Relaxed structures: W2TiVO8

In W2TiVO8, every W atom was replaced by Nb, Mo or Ta. Each began in the structure of W2TiVO8, and the atoms and the lattice relaxed within its symmetry.

W2TiVO8 (Cmmm), spin-polarized, not the ground state, unstable to distortion according to a learned potential, relaxed in r2SCAN:
{"group": "Cmmm", "cell": {"a": 6.587, "b": 6.803, "c": 5.735}, "sites": [["O", "4i", 0, 0.3022, 0], ["O", "4j", 0, 0.2818, 0.5], ["O", "8o", 0.2079, 0, 0.246], ["Ti", "2a", 0, 0, 0], ["V", "2d", 0, 0, 0.5], ["W", "4l", 0, 0.5, 0.2718]]}

W2TiVO8 (Cmmm), spin-polarized, not the ground state, unstable to distortion according to a learned potential, relaxed in PBEsol (doubtful):
{"group": "Cmmm", "cell": {"a": 6.593, "b": 6.786, "c": 5.672}, "sites": [["O", "4i", 0, 0.3018, 0], ["O", "4j", 0, 0.2794, 0.5], ["O", "8o", 0.2056, 0, 0.2506], ["Ti", "2a", 0, 0, 0], ["V", "2d", 0, 0, 0.5], ["W", "4l", 0, 0.5, 0.2711]]}

W2TiVO8 (Cmmm), spin-polarized, not the ground state, unstable to distortion according to a learned potential, relaxed in HSE06:
{"group": "Cmmm", "cell": {"a": 6.566, "b": 6.796, "c": 5.713}, "sites": [["O", "4i", 0, 0.3016, 0], ["O", "4j", 0, 0.2804, 0.5], ["O", "8o", 0.2062, 0, 0.2442], ["Ti", "2a", 0, 0, 0], ["V", "2d", 0, 0, 0.5], ["W", "4l", 0, 0.5, 0.2744]]}

W2TiVO8 (Cmmm), spin-polarized, not the ground state, unstable to distortion according to a learned potential, relaxed in HISS:
{"group": "Cmmm", "cell": {"a": 6.534, "b": 6.778, "c": 5.705}, "sites": [["O", "4i", 0, 0.3019, 0], ["O", "4j", 0, 0.2803, 0.5], ["O", "8o", 0.2055, 0, 0.2436], ["Ti", "2a", 0, 0, 0], ["V", "2d", 0, 0, 0.5], ["W", "4l", 0, 0.5, 0.2757]]}

Nb2TiVO8 (Cmmm), spin-polarized, relaxed in PBEsol:
{"group": "Cmmm", "cell": {"a": 6.59, "b": 6.694, "c": 5.93}, "sites": [["Nb", "4l", 0, 0.5, 0.2523], ["O", "4i", 0, 0.2964, 0], ["O", "4j", 0, 0.2955, 0.5], ["O", "8o", 0.1973, 0, 0.2489], ["Ti", "2a", 0, 0, 0], ["V", "2d", 0, 0, 0.5]]}

Nb2TiVO8 (Cmmm), spin-polarized, relaxed in HSE06:
{"group": "Cmmm", "cell": {"a": 6.552, "b": 6.677, "c": 6.017}, "sites": [["Nb", "4l", 0, 0.5, 0.2578], ["O", "4i", 0, 0.2998, 0], ["O", "4j", 0, 0.2932, 0.5], ["O", "8o", 0.1984, 0, 0.2416], ["Ti", "2a", 0, 0, 0], ["V", "2d", 0, 0, 0.5]]}

Nb2TiVO8 (Cmmm), spin-polarized, relaxed in HISS:
{"group": "Cmmm", "cell": {"a": 6.523, "b": 6.646, "c": 6.017}, "sites": [["Nb", "4l", 0, 0.5, 0.2579], ["O", "4i", 0, 0.3, 0], ["O", "4j", 0, 0.2938, 0.5], ["O", "8o", 0.1981, 0, 0.2411], ["Ti", "2a", 0, 0, 0], ["V", "2d", 0, 0, 0.5]]}

Mo2TiVO8 (Cmmm), spin-polarized, not the ground state, relaxed in PBEsol (doubtful):
{"group": "Cmmm", "cell": {"a": 6.587, "b": 6.747, "c": 5.641}, "sites": [["Mo", "4l", 0, 0.5, 0.273], ["O", "4i", 0, 0.3018, 0], ["O", "4j", 0, 0.2776, 0.5], ["O", "8o", 0.2012, 0, 0.2551], ["Ti", "2a", 0, 0, 0], ["V", "2d", 0, 0, 0.5]]}

Mo2TiVO8 (Cmmm), spin-polarized, not the ground state, relaxed in HSE06:
{"group": "Cmmm", "cell": {"a": 6.547, "b": 6.757, "c": 5.702}, "sites": [["Mo", "4l", 0, 0.5, 0.275], ["O", "4i", 0, 0.3009, 0], ["O", "4j", 0, 0.2811, 0.5], ["O", "8o", 0.2059, 0, 0.2462], ["Ti", "2a", 0, 0, 0], ["V", "2d", 0, 0, 0.5]]}

Mo2TiVO8 (Cmmm), spin-polarized, not the ground state, relaxed in HISS:
{"group": "Cmmm", "cell": {"a": 6.514, "b": 6.737, "c": 5.696}, "sites": [["Mo", "4l", 0, 0.5, 0.2758], ["O", "4i", 0, 0.3013, 0], ["O", "4j", 0, 0.2818, 0.5], ["O", "8o", 0.2059, 0, 0.2452], ["Ti", "2a", 0, 0, 0], ["V", "2d", 0, 0, 0.5]]}

Ta2TiVO8 (Cmmm), spin-polarized, relaxed in PBEsol:
{"group": "Cmmm", "cell": {"a": 6.58, "b": 6.689, "c": 5.994}, "sites": [["O", "4i", 0, 0.3004, 0], ["O", "4j", 0, 0.3011, 0.5], ["O", "8o", 0.1987, 0, 0.2456], ["Ta", "4l", 0, 0.5, 0.2517], ["Ti", "2a", 0, 0, 0], ["V", "2d", 0, 0, 0.5]]}

Ta2TiVO8 (Cmmm), spin-polarized, relaxed in HSE06:
{"group": "Cmmm", "cell": {"a": 6.549, "b": 6.715, "c": 6.127}, "sites": [["O", "4i", 0, 0.3044, 0], ["O", "4j", 0, 0.313, 0.5], ["O", "8o", 0.2012, 0, 0.2306], ["Ta", "4l", 0, 0.5, 0.2516], ["Ti", "2a", 0, 0, 0], ["V", "2d", 0, 0, 0.5]]}

Ta2TiVO8 (Cmmm), spin-polarized, relaxed in HISS:
{"group": "Cmmm", "cell": {"a": 6.517, "b": 6.686, "c": 6.139}, "sites": [["O", "4i", 0, 0.304, 0], ["O", "4j", 0, 0.3146, 0.5], ["O", "8o", 0.2016, 0, 0.2282], ["Ta", "4l", 0, 0.5, 0.2515], ["Ti", "2a", 0, 0, 0], ["V", "2d", 0, 0, 0.5]]}
